ZnHg4Se2Te3 (Cm)

This crystal was derived from Zn5Se2Te3 (Imm2; itself made from ZnTe by substitution) by replacing 80% of the Zn by Hg in an ordered pattern.

How was it computed?
VASP relaxed the cell in r2SCAN, with PBE PAW potentials (Zn, Se, Te, Hg), a 450 eV cutoff, Gaussian smearing of 0.02 eV. A copy was also relaxed with PBEsol (GPAW) and the machine-learned potential MACE-MPA-0.

Computing times, on virtual CPUs of a shared AMD EPYC server
Method | k-points | One run
r2SCAN (VASP) | 6×6×6 | not given
r2SCAN (GPAW) | 6×6×6 | 26 min on 8 CPUs
PBEsol (GPAW) | 6×6×6 | 9.4 min on 8 CPUs
HSE06 (VASP) | 3×3×3 | not given
MACE-MPA-0 | n/a | 1 s on 1 CPU
One run is the wall time to compute the 10-atom cell from scratch, at fixed geometry with those k-points, plus any analysis of its bands, orbitals and charges, which differs between methods.

What does the calculation predict?
Property | Method and value
Formation energy (eV/atom) | r2SCAN gives −0.292, PBEsol gives −0.245, MACE-MPA-0 gives −0.261
Volume per atom (Å³) | r2SCAN gives 31.47, PBEsol gives 30.63, MACE-MPA-0 gives 32.92
Bulk modulus (GPa) | MACE-MPA-0 gives 37

It has no band gap in r2SCAN.

What is known of its stability?
At 0 K, MACE-MPA-0 finds no imaginary vibration in a supercell of 40 atoms. Its r2SCAN energy of mixing from Zn5Se2Te3 and Hg5Se2Te3 in the Imm2 structure is +5 meV/atom.

Where are the atoms?
The crystal is monoclinic (Cm). Its primitive cell in extended XYZ format, in Å:
10
Lattice="-4.4547 0 0 0 -0.0105 -6.2918 2.2274 -11.235 -3.1645" pbc="T T T"
Hg 0 -2.419 -3.213
Hg -2.227 -8.811 -6.412
Hg -2.227 -4.738 -6.182
Hg 0 -11.155 -3.286
Zn 0 -6.603 -3.052
Se -2.227 -6.676 -8.084
Se 0 -4.715 -4.631
Te -2.227 -11.241 -7.845
Te -2.227 -2.381 -1.495
Te 0 -8.721 -4.674

Zn has 3 Se at 2.46 to 2.56 and 1 Te at 2.67 Å.